Relaxed structures: Na2IrO3

In Na2IrO3, every Ir atom was replaced by C or Ru. Each began in the structure of Na2IrO3, and the atoms and the lattice relaxed within its symmetry.

Na2RuO3 (C2/m), spin-polarized, relaxed in PBEsol (VASP):
{"group": "C2/m", "cell": {"a": 5.408, "b": 9.362, "c": 5.589, "beta": 109.27}, "sites": [["Na", "2a", 0, 0, 0], ["Na", "2d", 0, 0.5, 0.5], ["Na", "4h", 0, 0.1592, 0.5], ["O", "4i", 0.2017, 0.5, 0.2065], ["O", "8j", 0.2451, 0.3152, 0.7971], ["Ru", "4g", 0, 0.3332, 0]]}
